Relaxed structures: In4PAs2Sb

In In4PAs2Sb, one P atom in 4 was replaced by Ge, Se or Sn. All runs used one cell of 32 atoms, in which the atoms and the lattice relaxed.

In4PAs2Sb (P3m1), relaxed in r2SCAN:
{"group": "P3m1", "cell": {"a": 4.352, "c": 14.349}, "sites": [["As", "1a", 0, 0, 0.6842], ["As", "1b", "1/3", "2/3", 0.9299], ["In", "1a", 0, 0, 0.499], ["In", "1a", 0, 0, 0.9903], ["In", "1b", "1/3", "2/3", 0.267], ["In", "1b", "1/3", "2/3", 0.7446], ["P", "1b", "1/3", "2/3", 0.4454], ["Sb", "1a", 0, 0, 0.1878]]}

Ge substituting for P in In4PAs2Sb (P3m1), 1 in 4, relaxed in r2SCAN:
{"group": "P3m1", "cell": {"a": 8.683, "c": 14.455}, "sites": [["As", "1a", 0, 0, 0.9284], ["As", "1b", "1/3", "2/3", 0.6828], ["As", "3d", 0.002, 0.501, 0.9289], ["As", "3d", 0.3355, 0.1678, 0.685], ["Ge", "1a", 0, 0, 0.4457], ["In", "1a", 0, 0, 0.2683], ["In", "1a", 0, 0, 0.7431], ["In", "1b", "1/3", "2/3", 0.4981], ["In", "1b", "1/3", "2/3", 0.9919], ["In", "3d", 0.0006, 0.5003, 0.7447], ["In", "3d", 0.3319, 0.1659, 0.5], ["In", "3d", 0.3345, 0.1673, 0.988], ["In", "3d", 0.5011, 0.0022, 0.2707], ["P", "3d", 0.501, 0.002, 0.4466], ["Sb", "1b", "1/3", "2/3", 0.1892], ["Sb", "3d", 0.3341, 0.1671, 0.1843]]}

Ge substituting for P in In4PAs2Sb (P3m1), 1 in 4, relaxed in PBEsol:
{"group": "P3m1", "cell": {"a": 8.644, "c": 14.402}, "sites": [["As", "1a", 0, 0, 0.9281], ["As", "1b", "1/3", "2/3", 0.6823], ["As", "3d", 0.0024, 0.5012, 0.929], ["As", "3d", 0.3358, 0.1679, 0.6848], ["Ge", "1a", 0, 0, 0.4467], ["In", "1a", 0, 0, 0.2691], ["In", "1a", 0, 0, 0.7428], ["In", "1b", "1/3", "2/3", 0.4977], ["In", "1b", "1/3", "2/3", 0.9924], ["In", "3d", 0.001, 0.5005, 0.7448], ["In", "3d", 0.3331, 0.1665, 0.5], ["In", "3d", 0.3345, 0.1673, 0.9876], ["In", "3d", 0.5013, 0.0027, 0.2711], ["P", "3d", 0.5011, 0.0021, 0.4468], ["Sb", "1b", "1/3", "2/3", 0.1893], ["Sb", "3d", 0.3339, 0.167, 0.1838]]}

Se substituting for P in In4PAs2Sb (P3m1), 1 in 4, relaxed in r2SCAN:
{"group": "P3m1", "cell": {"a": 8.8, "c": 14.286}, "sites": [["As", "1a", 0, 0, 0.93], ["As", "1b", "1/3", "2/3", 0.6866], ["As", "3d", 0.0003, 0.5001, 0.9315], ["As", "3d", 0.3347, 0.1673, 0.6866], ["In", "1a", 0, 0, 0.2554], ["In", "1a", 0, 0, 0.7428], ["In", "1b", "1/3", "2/3", 0.5007], ["In", "1b", "1/3", "2/3", 0.9887], ["In", "3d", 0.0011, 0.5006, 0.7452], ["In", "3d", 0.0012, 0.5006, 0.2654], ["In", "3d", 0.3331, 0.1666, 0.9876], ["In", "3d", 0.3551, 0.1775, 0.5022], ["P", "3d", 0.0017, 0.5008, 0.445], ["Sb", "1b", "1/3", "2/3", 0.1883], ["Sb", "3d", 0.3375, 0.1688, 0.1875], ["Se", "1a", 0, 0, 0.4462]]}

Se substituting for P in In4PAs2Sb (P3m1), 1 in 4, relaxed in PBEsol:
{"group": "P3m1", "cell": {"a": 8.76, "c": 14.204}, "sites": [["As", "1a", 0, 0, 0.9301], ["As", "1b", "1/3", "2/3", 0.6867], ["As", "3d", 0.0002, 0.5001, 0.9317], ["As", "3d", 0.3347, 0.1674, 0.6867], ["In", "1a", 0, 0, 0.256], ["In", "1a", 0, 0, 0.7425], ["In", "1b", "1/3", "2/3", 0.5004], ["In", "1b", "1/3", "2/3", 0.9886], ["In", "3d", 0.001, 0.5005, 0.7451], ["In", "3d", 0.0013, 0.5006, 0.2654], ["In", "3d", 0.333, 0.1665, 0.9877], ["In", "3d", 0.355, 0.1775, 0.5017], ["P", "3d", 0.0021, 0.5011, 0.4451], ["Sb", "1b", "1/3", "2/3", 0.1881], ["Sb", "3d", 0.3375, 0.1688, 0.1875], ["Se", "1a", 0, 0, 0.4467]]}

Sn substituting for P in In4PAs2Sb (P3m1), 1 in 4, relaxed in r2SCAN:
{"group": "P3m1", "cell": {"a": 8.732, "c": 14.505}, "sites": [["As", "1a", 0, 0, 0.9287], ["As", "1b", "1/3", "2/3", 0.6832], ["As", "3d", 0.0036, 0.5018, 0.9295], ["As", "3d", 0.3374, 0.1687, 0.6874], ["In", "1a", 0, 0, 0.2544], ["In", "1a", 0, 0, 0.7433], ["In", "1b", "1/3", "2/3", 0.4991], ["In", "1b", "1/3", "2/3", 0.9937], ["In", "3d", 0.002, 0.501, 0.7464], ["In", "3d", 0.3357, 0.1678, 0.9867], ["In", "3d", 0.3444, 0.1722, 0.5036], ["In", "3d", 0.5011, 0.0022, 0.2701], ["P", "3d", 0.5008, 0.0016, 0.4464], ["Sb", "1b", "1/3", "2/3", 0.191], ["Sb", "3d", 0.3398, 0.1699, 0.1823], ["Sn", "1a", 0, 0, 0.4413]]}

Sn substituting for P in In4PAs2Sb (P3m1), 1 in 4, relaxed in PBEsol:
{"group": "P3m1", "cell": {"a": 8.689, "c": 14.439}, "sites": [["As", "1a", 0, 0, 0.9285], ["As", "1b", "1/3", "2/3", 0.6828], ["As", "3d", 0.004, 0.502, 0.9296], ["As", "3d", 0.3376, 0.1688, 0.6872], ["In", "1a", 0, 0, 0.2546], ["In", "1a", 0, 0, 0.743], ["In", "1b", "1/3", "2/3", 0.4985], ["In", "1b", "1/3", "2/3", 0.9943], ["In", "3d", 0.0024, 0.5012, 0.7464], ["In", "3d", 0.3358, 0.1679, 0.9865], ["In", "3d", 0.3451, 0.1725, 0.5036], ["In", "3d", 0.5013, 0.0025, 0.2705], ["P", "3d", 0.5008, 0.0016, 0.4466], ["Sb", "1b", "1/3", "2/3", 0.1913], ["Sb", "3d", 0.3402, 0.1701, 0.182], ["Sn", "1a", 0, 0, 0.4417]]}
